Crystal record: CsTl2BiF6 (R3)

CsTl2BiF6 was modelled from CsRb2BiF6 (R3) by replacing Rb by Tl.

Method
The geometry is from HSE06 (our DFT code, 420 eV cutoff) under symmetry constraints. Values from r2SCAN (our DFT code), the hybrid HISS+SOC (our DFT code) and the machine-learned potential PET-MAD-S 1.6 follow a separate relaxation.

Computing times, on virtual CPUs of a shared Intel Xeon server
Method | k-points | One run
HSE06 (our DFT code) | 3×3×3 | 2.8 min on 1 CPU
r2SCAN (our DFT code) | 5×5×5 | 4.3 min on 1 CPU
r2SCAN+rVV10 (our DFT code) | 5×5×5 | 96 s on 1 CPU
HISS+SOC (our DFT code) | 3×3×3 | 4.4 min on 8 CPUs
HSE06+BSE (VASP) | 4×4×4 | not given
PET-MAD-S 1.6 | n/a | under 1 s on 1 CPU
One run is the wall time to compute the 10-atom cell from scratch, at fixed geometry with those k-points, plus any analysis of its bands, orbitals and charges, which differs between methods. Semilocal runs correct the energies, forces and stresses of HSE06 (our DFT code) and HISS+SOC (our DFT code) for a coarse k-mesh, and a single run's time leaves them out. The time of a method with +BSE in its name includes its semilocal bands and screening, but not the run whose gap it borrows.

HISS is a doubly range-separated hybrid on PBE, with exact exchange only at middle range. The HSE06 k-mesh is coarse, which can put its gap about 0.05 eV off.

Properties
Property | Method and value
Band gap (eV) | HSE06 gives 5.25, r2SCAN gives 4.43, HISS+SOC gives 5.39
Formation energy (eV/atom) | HSE06 gives −2.259, r2SCAN gives −2.380, PET-MAD-S 1.6 gives −2.411
Volume per atom (Å³) | HSE06 gives 23.74, r2SCAN gives 22.18, HISS+SOC gives 22.95, PET-MAD-S 1.6 gives 22.20
Bulk modulus (GPa) | PET-MAD-S 1.6 gives 21
Harmonic-mean electron mass (m_e) | r2SCAN gives 0.994, HISS+SOC gives 1.143
Harmonic-mean hole mass (m_e) | r2SCAN gives 2.39, HISS+SOC gives 2.70

In HSE06 the gap is indirect. Excitons were added by the Bethe-Salpeter equation (HSE06+BSE, in VASP), on PBEsol bands moved rigidly to the gap of HSE06. In tests, such excitons' binding energies lay up to 35% above those of published calculations. The ions are held still. In a polar crystal their screening weakens the real binding, at times severalfold if it is well under 1 eV. The equation's k-mesh and limited bands can put its refractive index 5% off, or 10% near the absorption edge. HSE06's gap is often 1 to 3 eV too narrow in a wide-gap crystal, and about 1 eV in a thin film, which puts the excitons too low by as much, and an index up to 15% too high. In HSE06+BSE, the lowest direct exciton's binding energy is 1.30 eV, the lowest bright exciton's energy is 4.42 eV and the mean refractive index at 589 nm is 1.88. The binding energy counts from the smallest direct gap, and that exciton is dark or weak.

Stability
At 0 K, HSE06 finds no imaginary vibration at the zone centre, though PET-MAD-S 1.6 finds a vibration that is very soft or unstable.

Structure
The crystal is trigonal (R3). Its primitive cell in extended XYZ format, in Å:
10
Lattice="3.4922 2.0162 -5.6188 0 -4.0325 -5.6188 -3.4922 2.0162 -5.6188" pbc="T T T"
F -0.71 -1.447 -6.875
F 1.608 0.109 -6.875
F -0.898 1.338 -6.875
F -2.209 -0.297 -9.15
F 1.362 -1.765 -9.15
F 0.847 2.062 -9.15
Tl 0 0 -13.105
Tl 0 0 -4.452
Cs 0 0 -0.112
Bi 0 0 -8.325

Cs has 6 F at 2.92 to 3.07 Å; Tl has 6 F at 2.71 to 2.91 Å; Bi has 6 F at 2.17 to 2.38 Å.